Crystal record: Au3NbTe4 (Imm2)

Au3NbTe4 was derived from Au3NbTe4 (P-43m) by rearranging the Nb and Au atoms into a pattern of space group Imm2.

How was it computed?
VASP relaxed the cell in r2SCAN, with PBE PAW potentials (Nb_sv, Te, Au), a 450 eV cutoff, Gaussian smearing of 0.1 eV. A copy was also relaxed with PBEsol (VASP) and the machine-learned potential SevenNet-0.

Computing times, on virtual CPUs of a shared Intel Xeon server
Method | k-points | One run
r2SCAN (VASP) | 5×5×5 | not given
r2SCAN (GPAW) | 5×5×5 | 27 min on 8 CPUs
PBEsol (VASP) | 5×5×5 | not given
MVS (VASP) | 5×5×5 | not given
HSE06 (VASP) | 3×3×3 | not given
SevenNet-0 | n/a | under 1 s on 1 CPU
One run is the wall time to compute the 16-atom cell from scratch, at fixed geometry with those k-points, plus any analysis of its bands, orbitals and charges, which differs between methods.

A machine-learned potential finds that this structure, once disturbed, distorts and gains at least 23 meV per atom. The density of states is a broadened average over interpolated bands, and can be 20% or more from the value at the Fermi level itself.

What does the calculation predict?
Property | Method and value
Formation energy (eV/atom) | r2SCAN gives −0.151, PBEsol gives −0.081, SevenNet-0 gives −0.214
Volume per atom (Å³) | r2SCAN gives 28.55, PBEsol gives 26.78, SevenNet-0 gives 30.06
Density of states within 0.4 eV of E_F (states/eV per atom) | r2SCAN gives 0.34, PBEsol gives 0.37

It has no band gap in r2SCAN, and the states at the Fermi level are mainly Te p, Au d and Nb d.

What is known of its stability?
At 0 K, SevenNet-0 finds a vibration that is very soft or unstable. In r2SCAN another ordering, of space group P-43m, lies 162 meV/atom lower.

Where are the atoms?
data_Au3NbTe4
_symmetry_space_group_name_H-M 'Imm2'
_symmetry_Int_Tables_number 44
_cell_length_a 8.589
_cell_length_b 8.741
_cell_length_c 12.168
_cell_angle_alpha 90
_cell_angle_beta 90
_cell_angle_gamma 90
loop_
_atom_site_label
_atom_site_fract_x
_atom_site_fract_y
_atom_site_fract_z
Nb1 0 0.5 0.2478
Au1 0.5 0 0.2464
Te1 0.2375 0 0.8774
Te2 0.2062 0 0.4018
Te3 0 0.2469 0.118
Te4 0 0.2329 0.6069
Nb2 0 0.5 0.4994
Au2 0.5 0 0.4806
Au3 0.2479 0.2271 0.2544